Relaxed structures from a DFT study of Ge on Mg's site in MgF2 (P42/mnm)

They can include metastable forms and reference structures, such as a clean host or a free molecule. Learned potentials proposed many of the starting structures, and made any amorphous part.

A periodic cell (F52GeMg25, charge +2), relaxed in r2SCAN:
78
Lattice="9.2388 0 -3.0447 0 4.6194 -9.1341 4.6194 9.2388 0" pbc="T T T"
F 8.388 5.472 -10.829
Mg 6.851 7.007 -10.66
F 10.178 8.29 -10.674
F 10.168 12.944 -10.674
F 8.376 10.105 -10.638
Mg 11.494 11.501 -10.594
F 6.06 6 -9.166
F 10.622 5.993 -9.179
F 7.875 7.776 -9.165
F 12.471 12.483 -9.168
Mg 4.648 4.612 -9.138
F 1.282 5.896 -9.136
F 3.186 7.809 -9.142
Mg 4.597 9.249 -9.141
Mg 9.278 9.176 -9.12
F 10.642 10.615 -9.092
F 6.014 10.661 -9.141
F 7.836 12.458 -9.145
Ge 4.62 13.854 -9.132
Mg 9.241 4.615 -9.027
F 5.479 13.004 -7.786
F 5.531 3.702 -7.604
F 3.693 5.531 -7.649
F 8.315 5.509 -7.583
Mg 6.93 6.931 -7.604
Mg 2.378 6.969 -7.562
F 5.525 8.333 -7.648
F 10.17 8.298 -7.592
F 8.367 10.1 -7.615
F 3.7 10.175 -7.636
F 12.966 10.175 -7.636
Mg 7.02 11.473 -7.633
Mg 11.549 11.552 -7.589
F 3.175 3.252 -6.133
Mg 4.602 4.643 -6.105
Mg 9.225 4.602 -6.052
F 6.009 6.028 -6.094
F 10.63 5.996 -6.115
F 7.854 7.829 -6.084
F 3.233 7.861 -6.063
Mg 9.261 9.214 -6.074
Mg 4.637 9.256 -6.126
F 6.003 10.686 -6.137
F 7.859 3.172 -6.041
F 10.687 10.606 -6.045
Mg 2.313 2.305 -4.589
F 5.497 3.758 -4.563
F 3.694 5.56 -4.586
Mg 2.312 6.929 -4.567
Mg 6.933 6.927 -4.574
Mg 11.486 6.889 -4.616
F 5.549 8.349 -4.596
F 8.331 10.155 -4.574
Mg 6.842 2.385 -4.546
F 0.897 3.682 -4.541
F 10.163 3.682 -4.542
F 8.338 5.525 -4.531
F 10.171 8.326 -4.529
F 8.385 0.854 -4.389
Mg 4.623 9.24 -3.151
F 3.222 3.243 -3.087
Mg 4.585 4.683 -3.058
F 1.392 1.374 -3.009
F 6.026 1.4 -3.033
F 7.85 3.195 -3.037
Mg 9.266 4.609 -3.037
F 10.677 6.049 -3.037
F 5.987 6.082 -3.013
F 3.241 7.864 -3
F 7.802 7.859 -3.012
F 12.578 7.96 -3.041
Mg 9.216 9.245 -3.04
Mg 2.37 2.358 -1.586
F 3.695 0.913 -1.504
F 5.487 3.753 -1.54
F 3.684 5.566 -1.505
Mg 7.011 6.851 -1.518
F 5.475 8.388 -1.35

A periodic cell (F52GeMg25), relaxed in r2SCAN:
78
Lattice="9.2388 0 -3.0447 0 4.6194 -9.1341 4.6194 9.2388 0" pbc="T T T"
Mg 6.896 6.959 -10.638
F 10.169 8.331 -10.642
F 8.339 10.123 -10.646
Mg 11.506 11.511 -10.628
F 10.139 12.941 -10.638
F 8.267 5.58 -10.46
Mg 4.614 4.64 -9.132
Mg 9.242 4.623 -9.057
F 10.654 6.037 -9.134
F 1.529 6.127 -9.133
F 5.978 6.062 -9.116
F 3.273 7.89 -9.137
F 7.816 7.87 -9.121
Mg 9.246 9.216 -9.123
Mg 4.641 9.284 -9.14
F 10.625 10.623 -9.111
F 6.025 10.685 -9.135
F 7.826 12.484 -9.137
F 12.446 12.455 -9.127
F 12.959 10.169 -7.651
F 5.526 3.721 -7.623
F 3.723 5.546 -7.596
F 8.327 5.541 -7.571
Mg 6.928 6.939 -7.606
Mg 2.371 6.981 -7.59
F 10.153 8.322 -7.602
F 5.546 8.358 -7.622
F 8.339 10.138 -7.617
F 3.714 10.16 -7.609
Mg 6.976 11.538 -7.596
Mg 11.543 11.556 -7.609
F 0.967 3.66 -7.42
F 3.269 3.204 -6.074
F 7.809 3.254 -6.098
Mg 4.633 4.628 -6.091
Mg 9.232 4.612 -6.069
F 6.026 6.027 -6.088
F 10.634 6.003 -6.108
F 7.852 7.84 -6.089
F 3.243 7.866 -6.069
Mg 9.241 9.242 -6.087
Mg 4.645 9.258 -6.108
F 6.069 10.615 -6.079
F 10.599 10.67 -6.105
F 12.895 10.201 -4.767
Mg 2.331 2.312 -4.567
Mg 6.899 2.333 -4.583
F 5.536 3.732 -4.561
F 10.166 3.711 -4.569
F 3.72 5.546 -4.578
F 8.331 5.512 -4.553
Mg 2.316 6.933 -4.569
Mg 6.949 6.93 -4.572
Mg 11.51 6.894 -4.591
F 5.55 8.327 -4.606
F 10.156 8.327 -4.58
F 8.35 10.15 -4.554
F 0.917 3.701 -4.526
F 3.25 3.246 -3.067
Mg 4.629 4.656 -3.056
F 6.06 6 -3.06
F 3.218 7.83 -3.053
F 7.894 7.813 -3.06
Mg 4.632 9.242 -3.122
F 1.429 1.412 -3.045
F 6.047 1.389 -3.043
F 7.859 3.179 -3.043
Mg 9.24 4.588 -3.038
F 10.61 5.988 -3.043
F 12.355 7.747 -3.041
Mg 9.262 9.23 -3.046
F 5.591 8.279 -1.711
F 3.739 0.93 -1.54
Mg 2.373 2.36 -1.548
F 5.539 3.749 -1.536
F 3.713 5.544 -1.536
Mg 6.978 6.912 -1.54
Ge 0.005 0.01 0

A periodic cell (F52GeMg25, charge -2), relaxed in r2SCAN:
78
Lattice="9.2388 0 -3.0447 0 4.6194 -9.1341 4.6194 9.2388 0" pbc="T T T"
F 8.361 10.146 -10.653
F 10.119 12.922 -10.661
Mg 6.886 6.965 -10.629
F 10.153 8.331 -10.616
Mg 11.533 11.494 -10.575
F 8.23 5.67 -10.359
Mg 9.264 4.541 -9.171
F 1.443 6.302 -9.216
F 3.257 7.883 -9.162
F 6.053 10.587 -9.159
F 7.841 12.424 -9.152
F 7.642 3.328 -9.071
Mg 4.597 4.606 -9.138
F 5.96 6.038 -9.1
F 7.766 7.94 -9.11
Mg 9.24 9.237 -9.121
Mg 4.606 9.273 -9.132
F 10.637 10.602 -9.082
F 12.973 10.163 -7.77
F 5.408 3.641 -7.644
F 3.717 5.533 -7.608
F 8.415 5.633 -7.643
Mg 2.321 6.924 -7.628
Mg 6.944 6.92 -7.62
F 5.51 8.278 -7.649
F 10.124 8.305 -7.607
F 3.69 10.065 -7.568
F 8.38 10.177 -7.631
Mg 6.902 11.52 -7.609
Mg 11.576 11.581 -7.546
F 5.359 12.144 -6.754
F 7.491 3.67 -6.184
F 3.241 3.209 -6.088
Mg 4.653 4.586 -6.094
Mg 9.174 4.667 -6.086
F 1.455 5.97 -6.081
F 6.018 6.027 -6.097
F 10.638 6.039 -6.087
F 3.222 7.814 -6.098
F 7.845 7.833 -6.08
F 12.405 7.885 -6.103
Mg 4.684 9.181 -6.093
Mg 9.228 9.258 -6.081
F 10.65 10.631 -6.085
F 6.355 10.2 -6.002
F 8.557 1.762 -5.454
Mg 2.293 2.277 -4.632
Mg 6.994 2.303 -4.557
F 10.181 3.805 -4.607
F 3.743 5.544 -4.575
Mg 2.314 6.924 -4.57
Mg 6.918 6.939 -4.556
Mg 11.537 6.926 -4.558
F 10.14 8.314 -4.562
F 5.501 3.669 -4.541
F 8.351 5.582 -4.529
F 5.447 8.224 -4.535
F 8.457 10.208 -4.545
F 0.885 3.686 -4.412
F 3.227 3.253 -3.098
Mg 4.627 4.615 -3.061
F 6.091 5.925 -3.064
F 7.891 7.824 -3.07
F 6.241 10.514 -3.115
Ge 9.215 0.011 -3.043
F 6.005 1.44 -3.013
F 7.81 3.272 -3.01
Mg 9.253 4.589 -3.045
F 10.605 5.973 -3.014
F 12.408 7.56 -2.972
Mg 4.596 9.326 -3.014
Mg 9.258 9.254 -3.036
F 5.608 8.198 -1.805
Mg 2.325 2.365 -1.608
F 3.708 5.526 -1.565
F 3.737 0.935 -1.511
F 5.498 3.721 -1.521
Mg 6.961 6.903 -1.542

A periodic cell (F52GeMg25, charge -1, atomic moments summing to 0.5 μB), relaxed in r2SCAN:
78
Lattice="9.2388 0 -3.0447 0 4.6194 -9.1341 4.6194 9.2388 0" pbc="T T T"
Mg 6.921 6.926 -10.639
F 10.139 8.323 -10.622
F 8.34 10.154 -10.646
Mg 11.516 11.5 -10.606
F 10.121 12.923 -10.648
F 8.313 5.622 -10.337
F 1.49 6.218 -9.166
Mg 4.597 4.622 -9.136
F 5.984 6.028 -9.111
F 10.686 5.993 -9.113
F 3.251 7.899 -9.147
F 7.78 7.904 -9.113
Mg 9.225 9.227 -9.124
Mg 4.631 9.271 -9.149
F 6.048 10.624 -9.143
F 10.622 10.605 -9.105
F 7.82 12.459 -9.132
F 12.343 12.505 -9.087
Mg 9.238 4.592 -9.006
F 12.971 10.186 -7.747
F 5.468 3.693 -7.633
F 3.718 5.549 -7.603
F 8.367 5.603 -7.555
Mg 6.927 6.934 -7.613
Mg 2.335 6.958 -7.602
F 5.515 8.305 -7.642
F 10.126 8.302 -7.608
F 3.718 10.13 -7.599
F 8.351 10.144 -7.619
Mg 6.947 11.515 -7.584
Mg 11.532 11.556 -7.589
F 5.515 12.588 -7.027
F 3.293 3.187 -6.063
F 7.664 3.439 -6.144
Mg 4.631 4.617 -6.094
Mg 9.209 4.636 -6.051
F 6.035 6.006 -6.096
F 10.645 6.003 -6.093
F 3.218 7.853 -6.087
F 7.829 7.851 -6.082
Mg 4.654 9.22 -6.128
Mg 9.235 9.239 -6.084
F 10.58 10.665 -6.113
F 6.193 10.425 -6.037
F 8.371 1.294 -5.159
Mg 2.335 2.301 -4.591
Mg 6.921 2.341 -4.593
F 5.514 3.712 -4.558
F 10.144 3.727 -4.579
F 3.738 5.555 -4.57
Mg 2.313 6.929 -4.567
Mg 6.936 6.924 -4.565
Mg 11.527 6.897 -4.577
F 5.496 8.254 -4.623
F 10.144 8.306 -4.573
F 8.348 5.553 -4.536
F 8.397 10.163 -4.548
F 0.892 3.668 -4.432
Mg 4.629 9.267 -3.171
Ge 9.222 0.008 -3.051
F 1.53 1.346 -3.096
F 3.24 3.251 -3.071
Mg 4.637 4.629 -3.054
F 6.081 5.954 -3.065
F 7.877 7.83 -3.065
F 3.176 7.868 -3.063
F 6.038 1.401 -3.046
F 7.813 3.234 -3.033
Mg 9.229 4.586 -3.028
F 10.61 5.956 -3.031
F 12.369 7.634 -3.011
Mg 9.264 9.235 -3.042
F 5.546 8.235 -1.837
Mg 2.342 2.354 -1.571
F 3.723 5.534 -1.556
F 3.741 0.934 -1.529
F 5.521 3.704 -1.53
Mg 6.938 6.932 -1.537

A periodic cell (F52GeMg25, charge +1, atomic moments summing to 0.9 μB), relaxed in r2SCAN:
78
Lattice="9.2388 0 -3.0447 0 4.6194 -9.1341 4.6194 9.2388 0" pbc="T T T"
Mg 6.886 6.981 -10.651
F 10.173 8.316 -10.66
F 10.157 12.947 -10.658
F 8.336 5.535 -10.637
F 8.358 10.122 -10.643
Mg 11.51 11.514 -10.617
F 10.644 6.02 -9.151
Ge 0.01 4.621 -9.133
Mg 4.636 4.627 -9.136
Mg 9.246 4.624 -9.051
F 1.418 6.027 -9.138
F 6.032 6.027 -9.142
F 3.225 7.846 -9.138
F 7.854 7.821 -9.142
Mg 9.264 9.204 -9.123
Mg 4.621 9.262 -9.139
F 10.638 10.626 -9.106
F 6.018 10.675 -9.137
F 7.831 12.477 -9.14
F 12.462 12.473 -9.146
F 0.92 3.715 -7.592
F 5.532 3.715 -7.612
F 3.712 5.541 -7.625
F 8.324 5.529 -7.584
Mg 6.932 6.939 -7.605
Mg 2.368 6.971 -7.58
F 5.538 8.347 -7.633
F 10.164 8.316 -7.598
F 8.354 10.126 -7.615
F 3.709 10.168 -7.622
F 12.962 10.173 -7.637
Mg 6.992 11.513 -7.615
Mg 11.549 11.559 -7.603
F 3.22 3.234 -6.103
F 7.845 3.211 -6.072
Mg 4.62 4.638 -6.097
Mg 9.236 4.613 -6.065
F 6.022 6.03 -6.091
F 10.638 6.005 -6.109
F 7.855 7.839 -6.087
F 3.239 7.864 -6.069
Mg 9.255 9.232 -6.082
Mg 4.64 9.258 -6.113
F 10.656 10.636 -6.075
F 6.031 10.66 -6.106
Mg 2.326 2.311 -4.575
Mg 6.882 2.358 -4.564
F 5.521 3.744 -4.563
F 10.166 3.702 -4.556
F 3.712 5.554 -4.58
Mg 2.318 6.935 -4.567
Mg 6.944 6.931 -4.573
Mg 11.507 6.899 -4.599
F 5.552 8.341 -4.594
F 10.164 8.33 -4.554
F 8.343 10.156 -4.566
F 12.956 10.156 -4.586
F 0.912 3.697 -4.541
F 8.338 5.524 -4.545
F 3.237 3.245 -3.072
Mg 4.611 4.667 -3.055
Mg 4.63 9.246 -3.128
F 1.413 1.398 -3.031
F 6.045 1.394 -3.039
F 7.859 3.194 -3.041
Mg 9.255 4.608 -3.038
F 6.023 6.048 -3.036
F 10.649 6.025 -3.04
F 7.844 7.844 -3.035
F 12.457 7.843 -3.041
F 3.232 7.851 -3.027
Mg 9.24 9.243 -3.043
Mg 2.366 2.356 -1.561
F 3.719 0.924 -1.52
F 5.518 3.749 -1.535
F 3.702 5.555 -1.518
Mg 6.989 6.889 -1.526
F 5.539 8.336 -1.541

A periodic cell (F52GeMg25, charge -1, atomic moments summing to 0.5 μB), relaxed in r2SCAN:
78
Lattice="9.2388 0 -3.0447 0 4.6194 -9.1341 4.6194 9.2388 0" pbc="T T T"
Mg 6.951 6.893 -10.627
F 10.167 8.306 -10.61
F 8.35 10.11 -10.628
Mg 11.529 11.496 -10.594
F 10.149 12.921 -10.626
F 8.317 5.566 -10.353
Ge 4.758 13.736 -9.157
Mg 4.619 4.615 -9.117
F 5.993 6.025 -9.094
F 10.671 6.018 -9.085
F 1.561 6.148 -9.128
F 3.271 7.875 -9.125
F 7.818 7.859 -9.095
Mg 4.65 9.248 -9.132
Mg 9.247 9.201 -9.103
F 6.063 10.606 -9.132
F 10.627 10.598 -9.095
F 7.878 12.421 -9.119
F 12.387 12.468 -9.071
Mg 9.227 4.609 -8.975
F 12.968 10.162 -7.725
F 5.514 3.706 -7.617
F 3.729 5.521 -7.572
Mg 2.357 6.941 -7.573
Mg 6.932 6.921 -7.589
F 5.536 8.3 -7.623
F 10.157 8.307 -7.575
F 3.733 10.128 -7.591
F 8.336 10.11 -7.614
Mg 6.961 11.517 -7.574
Mg 11.539 11.538 -7.573
F 8.354 5.575 -7.515
F 1 3.444 -6.962
F 7.716 3.372 -6.11
Mg 4.651 4.595 -6.071
F 6.037 6.001 -6.069
F 10.647 5.992 -6.069
F 3.243 7.835 -6.063
F 7.843 7.832 -6.063
Mg 4.663 9.213 -6.114
Mg 9.227 9.239 -6.067
F 10.527 10.697 -6.11
F 3.349 3.136 -6.037
Mg 9.223 4.614 -6.018
F 6.174 10.446 -6.031
F 12.852 10.364 -5.103
Mg 2.333 2.297 -4.57
Mg 6.909 2.322 -4.574
F 3.732 5.52 -4.555
Mg 11.53 6.884 -4.559
F 5.521 8.262 -4.611
F 10.163 8.309 -4.574
F 5.542 3.715 -4.53
F 10.162 3.697 -4.544
F 8.348 5.52 -4.514
Mg 2.326 6.914 -4.544
Mg 6.948 6.912 -4.543
F 8.371 10.127 -4.513
F 0.91 3.679 -4.405
Mg 4.622 9.252 -3.155
F 1.474 1.377 -3.065
F 7.928 7.78 -3.051
F 6.047 1.381 -3.031
F 3.259 3.226 -3.048
F 7.839 3.195 -3.023
Mg 4.647 4.614 -3.032
Mg 9.243 4.562 -3.008
F 6.085 5.946 -3.042
F 10.614 5.948 -3.014
F 12.364 7.648 -3.007
F 3.218 7.808 -3.045
Mg 9.284 9.211 -3.027
F 5.63 8.242 -1.877
F 3.747 0.904 -1.521
Mg 2.361 2.329 -1.546
F 5.548 3.69 -1.513
F 3.73 5.513 -1.529
Mg 6.979 6.902 -1.521

A periodic cell (F52GeMg25, charge -1, atomic moments summing to 0.5 μB), relaxed in r2SCAN:
78
Lattice="9.2388 0 -3.0447 0 4.6194 -9.1341 4.6194 9.2388 0" pbc="T T T"
F 8.316 10.15 -10.656
F 10.144 12.943 -10.659
Mg 6.879 6.947 -10.636
F 10.146 8.348 -10.625
Mg 11.496 11.48 -10.618
F 8.258 5.635 -10.297
F 1.413 6.239 -9.162
F 3.251 7.866 -9.154
Mg 4.608 9.272 -9.154
F 7.827 12.447 -9.151
Mg 4.586 4.62 -9.143
F 5.947 6.05 -9.109
F 10.664 6.026 -9.108
F 7.776 7.907 -9.116
Mg 9.213 9.233 -9.132
F 6.019 10.64 -9.138
F 10.602 10.623 -9.105
F 12.412 12.455 -9.125
Mg 9.265 4.591 -9.039
F 5.491 3.697 -7.653
F 12.957 10.159 -7.734
F 3.697 5.523 -7.605
F 8.353 5.576 -7.576
Mg 2.313 6.94 -7.615
Mg 6.927 6.931 -7.621
F 5.527 8.323 -7.647
F 10.141 8.315 -7.623
F 3.683 10.101 -7.601
F 8.348 10.138 -7.61
Mg 6.955 11.524 -7.602
Mg 11.545 11.557 -7.607
F 1.016 3.544 -7.185
F 7.676 3.417 -6.156
F 3.324 3.165 -6.072
Mg 4.644 4.61 -6.104
Mg 9.21 4.63 -6.075
F 6.03 6.01 -6.108
F 10.632 6.014 -6.117
F 3.231 7.834 -6.102
F 7.848 7.835 -6.096
Mg 4.644 9.22 -6.139
Mg 9.258 9.226 -6.095
F 6.118 10.516 -6.071
F 10.645 10.629 -6.105
F 8.54 1.37 -5.15
F 5.519 8.265 -4.653
Mg 2.358 2.3 -4.604
Mg 6.956 2.308 -4.584
F 5.539 3.709 -4.573
F 10.153 3.741 -4.599
F 3.729 5.536 -4.582
F 8.337 5.536 -4.552
Mg 2.324 6.937 -4.578
Mg 6.942 6.917 -4.578
Mg 11.517 6.877 -4.59
F 10.154 8.306 -4.565
F 8.388 10.139 -4.59
F 0.904 3.661 -4.471
Mg 4.667 9.254 -3.187
Ge 8.92 0.131 -3.073
F 3.243 3.231 -3.072
Mg 4.637 4.612 -3.068
F 6.061 5.964 -3.082
F 7.868 7.822 -3.071
F 3.179 7.876 -3.063
F 6.191 10.556 -3.138
F 5.934 1.474 -3.034
F 7.819 3.224 -3.024
Mg 9.223 4.583 -3.038
F 10.579 5.967 -3.041
F 12.406 7.553 -3.018
Mg 9.239 9.242 -3.048
F 5.519 8.24 -1.817
Mg 2.309 2.324 -1.572
F 3.695 5.507 -1.577
F 3.707 0.909 -1.523
F 5.523 3.737 -1.525
Mg 6.905 6.938 -1.542

A periodic cell (F52GeMg25, charge -2), relaxed in r2SCAN:
78
Lattice="9.2388 0 -3.0447 0 4.6194 -9.1341 4.6194 9.2388 0" pbc="T T T"
Mg 6.949 6.959 -10.669
F 8.386 10.151 -10.69
F 10.139 12.937 -10.693
F 10.16 8.339 -10.637
Mg 11.551 11.513 -10.597
F 8.332 5.682 -10.365
Mg 9.314 4.518 -9.155
Mg 4.638 4.639 -9.167
F 6.008 6.054 -9.15
F 1.584 6.233 -9.181
F 3.261 7.933 -9.192
Mg 4.64 9.286 -9.166
F 6.064 10.62 -9.202
F 7.896 12.463 -9.226
F 7.624 3.374 -9.093
Ge 0.141 4.605 -9.065
F 7.787 7.951 -9.139
Mg 9.239 9.273 -9.134
F 10.659 10.617 -9.11
F 13.028 10.223 -7.78
F 5.519 8.287 -7.675
F 8.338 10.255 -7.704
Mg 6.817 11.696 -7.687
F 5.446 3.706 -7.643
F 3.768 5.6 -7.637
F 8.418 5.631 -7.648
Mg 6.96 6.932 -7.648
Mg 2.374 6.987 -7.614
Mg 11.55 6.982 -7.615
F 10.113 8.361 -7.609
F 3.707 10.087 -7.613
Mg 11.574 11.587 -7.575
F 5.307 11.97 -6.549
F 7.607 3.583 -6.166
F 3.204 3.273 -6.126
Mg 4.623 4.642 -6.12
Mg 9.206 4.711 -6.088
F 1.488 6.012 -6.082
F 6.047 6.025 -6.121
F 10.651 6.076 -6.081
F 7.867 7.826 -6.107
F 3.239 7.886 -6.09
Mg 4.734 9.255 -6.121
Mg 9.139 9.345 -6.114
F 10.527 10.736 -6.143
F 6.486 10.105 -5.982
F 8.308 1.453 -5.336
Mg 2.265 2.3 -4.673
Mg 6.901 2.392 -4.61
F 5.479 3.735 -4.576
F 10.152 3.752 -4.614
F 3.745 5.599 -4.586
Mg 6.934 6.948 -4.587
Mg 11.545 6.97 -4.566
F 5.457 8.224 -4.561
F 10.151 8.373 -4.616
F 8.366 5.591 -4.545
F 8.466 10.274 -4.507
F 0.949 3.775 -4.394
F 1.54 1.356 -3.116
F 6.077 1.428 -3.056
F 3.233 3.281 -3.108
F 7.817 3.285 -3.06
Mg 9.269 4.593 -3.066
Mg 4.62 4.655 -3.073
F 6.113 5.937 -3.091
F 7.921 7.841 -3.116
F 3.192 7.899 -3.058
Mg 4.636 9.287 -3.052
Mg 9.297 9.268 -3.067
F 10.622 5.984 -3.047
F 12.405 7.619 -2.983
F 5.67 8.203 -1.827
F 3.776 0.964 -1.557
Mg 2.355 2.375 -1.616
F 5.525 3.724 -1.559
F 3.728 5.565 -1.575
Mg 7.012 6.905 -1.584

A periodic cell (F52GeMg25, charge -2), relaxed in r2SCAN:
78
Lattice="9.2388 0 -3.0447 0 4.6194 -9.1341 4.6194 9.2388 0" pbc="T T T"
Mg 6.941 6.939 -10.651
F 8.379 10.12 -10.672
F 10.146 12.928 -10.676
F 10.166 8.337 -10.611
Mg 11.561 11.5 -10.564
F 8.306 5.633 -10.398
F 1.502 6.291 -9.178
F 3.272 7.893 -9.173
F 6.056 10.596 -9.193
F 7.909 12.411 -9.199
Mg 9.274 4.518 -9.147
Mg 4.631 4.607 -9.147
F 5.998 6.034 -9.127
F 7.794 7.919 -9.126
Mg 4.631 9.267 -9.143
Mg 9.236 9.257 -9.114
F 10.642 10.613 -9.081
Ge 4.776 13.813 -9.123
F 7.587 3.377 -9.042
F 12.997 10.194 -7.77
F 5.526 8.284 -7.653
F 8.324 10.211 -7.663
Mg 6.805 11.652 -7.661
F 5.416 3.679 -7.611
F 3.741 5.571 -7.629
F 8.418 5.631 -7.637
Mg 6.95 6.921 -7.629
Mg 2.35 6.959 -7.601
Mg 11.545 6.958 -7.6
F 10.118 8.34 -7.591
F 3.678 10.04 -7.591
Mg 11.565 11.575 -7.536
F 5.21 12.02 -6.69
F 7.564 3.618 -6.152
F 3.169 3.26 -6.102
Mg 4.604 4.627 -6.101
Mg 9.201 4.689 -6.084
F 1.463 5.989 -6.067
F 6.027 6.02 -6.104
F 10.649 6.053 -6.071
F 3.24 7.841 -6.075
F 7.846 7.831 -6.087
Mg 4.709 9.223 -6.099
Mg 9.162 9.308 -6.093
F 10.528 10.713 -6.107
F 6.403 10.189 -5.978
F 8.335 1.533 -5.374
Mg 2.286 2.283 -4.623
Mg 6.901 2.387 -4.588
F 5.46 3.713 -4.559
F 10.163 3.761 -4.614
F 3.731 5.575 -4.565
Mg 6.928 6.936 -4.566
F 10.157 8.352 -4.596
F 8.364 5.577 -4.534
Mg 11.549 6.95 -4.541
F 5.462 8.229 -4.544
F 8.444 10.228 -4.502
F 0.91 3.716 -4.415
F 1.547 1.339 -3.086
F 3.231 3.264 -3.091
Mg 4.619 4.639 -3.054
Mg 9.274 4.579 -3.052
F 6.112 5.913 -3.078
F 7.937 7.806 -3.099
F 6.055 1.423 -3.044
F 7.819 3.267 -3.042
F 10.617 5.977 -3.025
F 12.427 7.583 -2.954
F 3.189 7.881 -3.042
Mg 9.29 9.246 -3.047
Mg 4.619 9.288 -3.013
F 5.699 8.178 -1.851
Mg 2.352 2.365 -1.594
F 3.72 5.536 -1.557
Mg 7.019 6.876 -1.565
F 3.758 0.936 -1.532
F 5.52 3.705 -1.54
